Trigonal ZrTiSnS6 from first principles

ZrTiSnS6 was built from ZrTiSnS6 (R3; itself made from SnS2 by substitution) by rearranging the Ti and Sn atoms into a pattern of space group R-3.

VASP relaxed the cell in HSE06+D3, with PBE PAW potentials (S, Ti_sv, Zr_sv, Sn_d), a 450 eV cutoff, Gaussian smearing of 0.02 eV, 25% exact exchange screened at 0.2 1/Å, and energies, forces and stresses corrected to twice the k-points along each axis by r2SCAN's change. A copy was also relaxed with r2SCAN+D3(BJ) (VASP) and the machine-learned potential PET-OMAD-S+D3(BJ).

Computing times, on virtual CPUs of a shared AMD EPYC server
Method | k-points | One run
HSE06+D3 (VASP) | 2×2×2 | not given
r2SCAN+D3(BJ) (VASP) | 4×4×4 | not given
GLLB-SC (GPAW) | 4×4×4 | 14 min on 4 CPUs
TASK (VASP) | 4×4×4 | not given
Hartree-Fock (VASP) | 2×2×2 | not given
PET-OMAD-S+D3(BJ) | n/a | under 1 s on 1 CPU
One run is the wall time to compute the 18-atom cell from scratch, at fixed geometry with those k-points, plus any analysis of its bands, orbitals and charges, which differs between methods. Semilocal runs correct the energies, forces and stresses of HSE06+D3 (VASP) for a coarse k-mesh, and a single run's time leaves them out.

The formation energy's elemental references include the S8 molecule. HSE06+D3 (VASP): In tests on layered crystals, this functional mostly had a layer's own lattice within 1%, but put the layers 2 to 3% too far apart. The HSE06+D3 k-mesh is coarse, which can put its gap about 0.1 eV off. A review of the runs doubts the band gap from Hartree-Fock (VASP), as the step to a band edge, which was taken from another method's bands, may not hold here.

{"space_group": "R-3 (No. 148, hexagonal axes)", "abc_angstrom": [6.195, 6.195, 36.099], "angles": [90, 90, 120], "sites": [["S", "18f", 0.0161, 0.348, 0.123], ["S", "18f", 0.0151, 0.3495, 0.2897], ["Ti", "6c", 0, 0, 0.4166], ["Sn", "6c", 0, 0, 0.0832], ["Zr", "6c", 0, 0, 0.25]]}

Method | Band gap (eV) | Formation energy (eV/atom) | Volume per atom (Å³) | Bulk modulus (GPa)
HSE06+D3 | 1.26 | n/a | 22.22 | n/a
r2SCAN+D3(BJ) | 0.57 | −1.273 | 21.76 | n/a
PET-OMAD-S+D3(BJ) | n/a | −1.180 | 19.59 | 48

In HSE06+D3 the gap is indirect. Hartree-Fock typically makes a semiconductor's gap 5.9 eV too wide. Hartree-Fock in the program VASP disagrees on the band gap, giving 7.81 eV. Rev-vdW-DF2 in the program VASP disagrees on the band gap, giving 0.19 eV.

At 0 K, PET-OMAD-S+D3(BJ) finds no imaginary vibration in a supercell of 72 atoms. In HSE06+D3 another ordering, of space group R-3, lies 10 meV/atom lower.